Relaxed structures: LaCuOS

A uniaxial stress strained LaCuOS along [110]. Positive strain is tensile. The atoms and the rest of the lattice relaxed, so that the only stress is the imposed one.

LaCuOS (P4/nmm), relaxed in WC (SIESTA):
{"group": "P4/nmm", "origin": 2, "cell": {"a": 3.961, "c": 8.366}, "sites": [["Cu", "2b", 0.25, 0.75, 0.5], ["La", "2c", 0.25, 0.25, 0.8484], ["O", "2a", 0.25, 0.75, 0], ["S", "2c", 0.25, 0.25, 0.3381]]}

LaCuOS (P4/nmm), -3% uniaxial strain along [110], relaxed in PBEsol (VASP):
{"group": "Cmme", "cell": {"a": 5.399, "b": 5.615, "c": 8.484}, "sites": [["Cu", "4b", 0.25, 0, 0.5], ["La", "4g", 0, 0.25, 0.8489], ["O", "4a", 0.25, 0, 0], ["S", "4g", 0, 0.25, 0.3398]]}

LaCuOS (P4/nmm), -3% uniaxial strain along [110], relaxed in WC (SIESTA):
{"group": "Cmme", "cell": {"a": 5.433, "b": 5.647, "c": 8.482}, "sites": [["Cu", "4b", 0.25, 0, 0.5], ["La", "4g", 0, 0.25, 0.8483], ["O", "4a", 0.25, 0, 0], ["S", "4g", 0, 0.25, 0.3378]]}

LaCuOS (P4/nmm), -1.5% uniaxial strain along [110], relaxed in PBEsol (VASP):
{"group": "Cmme", "cell": {"a": 5.483, "b": 5.59, "c": 8.432}, "sites": [["Cu", "4b", 0.25, 0, 0.5], ["La", "4g", 0, 0.25, 0.849], ["O", "4a", 0.25, 0, 0], ["S", "4g", 0, 0.25, 0.3399]]}

LaCuOS (P4/nmm), -1.5% uniaxial strain along [110], relaxed in WC (SIESTA):
{"group": "Cmme", "cell": {"a": 5.517, "b": 5.623, "c": 8.423}, "sites": [["Cu", "4b", 0.25, 0, 0.5], ["La", "4g", 0, 0.25, 0.8483], ["O", "4a", 0.25, 0, 0], ["S", "4g", 0, 0.25, 0.3379]]}

LaCuOS (P4/nmm), +1.5% uniaxial strain along [110], relaxed in PBEsol (VASP):
{"group": "Cmme", "cell": {"a": 5.544, "b": 5.65, "c": 8.331}, "sites": [["Cu", "4b", 0.25, 0, 0.5], ["La", "4g", 0, 0.25, 0.1506], ["O", "4a", 0.25, 0, 0], ["S", "4g", 0, 0.25, 0.6595]]}

LaCuOS (P4/nmm), +1.5% uniaxial strain along [110], relaxed in WC (SIESTA):
{"group": "Cmme", "cell": {"a": 5.581, "b": 5.685, "c": 8.313}, "sites": [["Cu", "4b", 0.25, 0, 0.5], ["La", "4g", 0, 0.25, 0.1514], ["O", "4a", 0.25, 0, 0], ["S", "4g", 0, 0.25, 0.6615]]}

LaCuOS (P4/nmm), +3% uniaxial strain along [110], relaxed in PBEsol (VASP):
{"group": "Cmme", "cell": {"a": 5.523, "b": 5.733, "c": 8.282}, "sites": [["Cu", "4b", 0.25, 0, 0.5], ["La", "4g", 0, 0.25, 0.1503], ["O", "4a", 0.25, 0, 0], ["S", "4g", 0, 0.25, 0.659]]}

LaCuOS (P4/nmm), +3% uniaxial strain along [110], relaxed in WC (SIESTA):
{"group": "Cmme", "cell": {"a": 5.563, "b": 5.769, "c": 8.26}, "sites": [["Cu", "4b", 0.25, 0, 0.5], ["La", "4g", 0, 0.25, 0.1511], ["O", "4a", 0.25, 0, 0], ["S", "4g", 0, 0.25, 0.661]]}

LaCuOS (P4/nmm), +3% uniaxial strain along [110], other dimensions held, relaxed in PBEsol (VASP):
{"group": "Cmme", "cell": {"a": 5.566, "b": 5.733, "c": 8.381}, "sites": [["Cu", "4b", 0.25, 0, 0.5], ["La", "4g", 0, 0.25, 0.1488], ["O", "4a", 0.25, 0, 0], ["S", "4g", 0, 0.25, 0.6581]]}

LaCuOS (P4/nmm), +3% uniaxial strain along [110], other dimensions held, relaxed in WC (SIESTA):
{"group": "Cmme", "cell": {"a": 5.601, "b": 5.769, "c": 8.366}, "sites": [["Cu", "4b", 0.25, 0, 0.5], ["La", "4g", 0, 0.25, 0.1496], ["O", "4a", 0.25, 0, 0], ["S", "4g", 0, 0.25, 0.6602]]}
